Mg2SiSeS3 (P1)

Mg2SiSeS3 was modelled from Hg2SiS4 (I-4) by replacing 25% of the S by Se in an ordered pattern, then replacing Hg by Mg.

How was it computed?
We optimised the atoms and lattice with plane-wave r2SCAN in our DFT code. For comparison we relaxed it with the hybrid HSE06 (our DFT code), PBEsol (our DFT code) and the machine-learned potential PET-OMAD-S.

Computing times, on virtual CPUs of a shared AMD EPYC server
Method | k-points | One run
r2SCAN (our DFT code) | 8×8×10 | 3.6 min on 2 CPUs
PBEsol (our DFT code) | 8×8×10 | 3.6 min on 1 CPU
HSE06 (our DFT code) | 8×8×10 | 2.2 min on 12 CPUs
HSE06 (VASP) | 4×4×6 | not given
PET-OMAD-S | n/a | under 1 s on 1 CPU
One run is the wall time to compute the 7-atom cell from scratch, at fixed geometry with those k-points, plus any analysis of its bands, orbitals and charges, which differs between methods.

The formation energy's elemental references include the S8 molecule.

Where are the atoms?
The crystal is triclinic (P1). Its primitive cell in POSCAR format:
Mg2SiSeS3
1.0
-2.705 2.6944 5.5039
2.6935 -2.7793 5.5403
2.6829 2.7571 -5.5464
Si Se S Mg
1 1 3 2
Direct
0.5024 0.4936 0.9997
0.4257 0.8742 0.0438
0.1449 0.1671 0.5527
0.8318 0.3781 0.979
0.6099 0.5894 0.44
0.9927 0.0004 0
0.2426 0.7471 0.4849

Mg has 3 S at 2.44 to 2.48 and 1 Se at 2.56 to 2.59 Å; Si has 3 S at 2.14 and 1 Se at 2.28 Å.

What does the calculation predict?
Property | r2SCAN | HSE06 | PBEsol | PET-OMAD-S
Band gap (eV) | 3.16 | 3.73 | 2.57 | n/a
Formation energy (eV/atom) | −1.194 | −1.130 | −1.016 | −1.021
Volume per atom (Å³) | 23.12 | 23.23 | 22.54 | 22.46
Bulk modulus (GPa) | n/a | n/a | n/a | 36
Harmonic-mean electron mass (m_e) | 0.461 | 0.415 | n/a | n/a
Highest TO phonon at Γ (cm⁻¹) | 519 | n/a | 514 | 511

In r2SCAN the gap is indirect; the valence edge is mainly Se p and S p.

What is known of its stability?
At 0 K, r2SCAN finds no imaginary vibration at the zone centre.